Hf4Bi5Sb3 (Fmm2)

This crystal was built from HfSb2 (P4/nmm) by replacing 62.5% of the Sb by Bi in an ordered pattern.

Method
Our DFT code relaxed the cell in r2SCAN, with our DFT code's soft PAW datasets, plane waves to 500 eV, Gaussian smearing of 0.1 eV. A copy was also relaxed with the hybrid HSE06 (our DFT code) and PBEsol (our DFT code).

Computing times, on virtual CPUs of a shared AMD EPYC server
Method | k-points | One run
r2SCAN (our DFT code) | 5×5×5 | 3.1 min on 1 CPU
r2SCAN (VASP) | 5×5×5 | not given
PBEsol (our DFT code) | 5×5×5 | 1.7 min on 1 CPU
OFR2 (VASP) | 5×5×5 | not given
r2SCAN+SOC (our DFT code) | 5×5×5 | 2.3 min on 4 CPUs
HSE06 (our DFT code) | 5×5×5 | 88 s on 12 CPUs
HSE12s+SOC (our DFT code) | 5×5×5 | 15 min on 16 CPUs
One run is the wall time to compute the 12-atom cell from scratch, at fixed geometry with those k-points, plus any analysis of its bands, orbitals and charges, which differs between methods.

HSE06 tends to make a metal's bands too wide and its moments too large, so a GGA is often nearer to measurement. The density of states is a broadened average over interpolated bands, and can be 20% or more from the value at the Fermi level itself.

Structure
{"space_group": "Fmm2 (No. 42)", "abc_angstrom": [8.48, 8.481, 17.308], "angles": [90, 90, 90], "sites": [["Bi", "8d", 0.2506, 0, 0.2501], ["Sb", "8c", 0, 0.2498, 0.2501], ["Bi", "8b", 0.25, 0.25, 0.0607], ["Bi", "4a", 0, 0, 0.9393], ["Sb", "4a", 0, 0, 0.4392], ["Hf", "8b", 0.25, 0.25, 0.3823], ["Hf", "4a", 0, 0, 0.1188], ["Hf", "4a", 0, 0, 0.6165]]}

Properties
Formation energy (eV/atom): r2SCAN gives −0.189, HSE06 gives −0.245, PBEsol gives −0.210
Volume per atom (Å³): r2SCAN gives 25.93, HSE06 gives 25.67, PBEsol gives 25.22
Density of states within 0.4 eV of E_F (states/eV per atom): r2SCAN gives 0.34, HSE06 gives 0.30, PBEsol gives 0.36

It has no band gap in r2SCAN, and the states at the Fermi level are mainly Hf d and Bi p. It has none in HSE06 or HSE12s+SOC either. With 7×7×7 k-points in place of 5×5×5, r2SCAN gives a density of states within 0.4 eV of E_F of 0.37 states/eV per atom.

Stability
At 0 K, the machine-learned potential PET-MAD-S 1.6 finds no imaginary vibration in a supercell of 48 atoms. Its r2SCAN energy of mixing from HfSb2 and HfBi2 in the P4/nmm structure is +5 meV/atom.